Relaxed structures: FeNi2

Films of FeNi2 with (110) faces were cut to different thicknesses. Each has the bulk's composition, and bare surfaces. Indices refer to the conventional cell of the ordered crystal (I4/mmm). On the cubic axes of the simpler crystal in which Fe and Ni aren't told apart, (110) is of the type {100}. The in-plane lattice was held at the bulk's, and all atoms relaxed.

The (110) surface of FeNi2 (I4/mmm), 3.6 Å film, spin-polarized, relaxed in PBE (VASP):
6
Lattice="5.5897 0 0 -1.1296 3.3692 0 0 0 14.7768" pbc="T T F"
Fe -0.565 1.685 6.494
Ni 1.667 0.559 6.578
Ni 2.793 2.81 6.578
Ni 3.358 1.126 8.199
Ni 1.102 2.244 8.199
Fe 0 0 8.283

The (110) surface of FeNi2 (I4/mmm), 5.3 Å film, spin-polarized, relaxed in PBE (VASP):
9
Lattice="5.5897 0 0 -1.1296 3.3692 0 0 0 16.5535" pbc="T T F"
Fe -0.565 1.685 6.502
Ni 1.675 0.562 6.569
Ni 2.785 2.808 6.569
Fe 0 0 8.277
Ni 3.366 1.128 8.277
Ni 1.094 2.241 8.277
Ni 1.675 0.562 9.985
Ni 2.785 2.808 9.985
Fe -0.565 1.685 10.052

The (110) surface of FeNi2 (I4/mmm), 7.1 Å film, spin-polarized, relaxed in PBE (VASP):
12
Lattice="5.5897 0 0 -1.1296 3.3692 0 0 0 18.3303" pbc="T T F"
Fe -0.565 1.685 6.49
Ni 1.683 0.564 6.571
Ni 2.778 2.805 6.571
Fe 0 0 8.266
Ni 3.365 1.128 8.268
Ni 1.095 2.241 8.268
Ni 1.66 0.556 10.063
Fe -0.565 1.685 10.064
Ni 2.8 2.813 10.063
Fe 0 0 11.841
Ni 3.342 1.121 11.76
Ni 1.118 2.249 11.76

The (110) surface of FeNi2 (I4/mmm), 8.9 Å film, spin-polarized, relaxed in PBE (VASP):
15
Lattice="5.5897 0 0 -1.1296 3.3692 0 0 0 20.107" pbc="T T F"
Fe -0.565 1.685 6.49
Ni 1.679 0.563 6.565
Ni 2.781 2.806 6.565
Fe 0 0 8.268
Ni 3.362 1.127 8.266
Ni 1.098 2.242 8.266
Ni 1.668 0.559 10.054
Fe -0.565 1.685 10.054
Ni 2.792 2.81 10.054
Fe 0 0 11.839
Ni 3.362 1.127 11.841
Ni 1.098 2.242 11.841
Ni 1.679 0.563 13.542
Ni 2.781 2.806 13.542
Fe -0.565 1.685 13.617
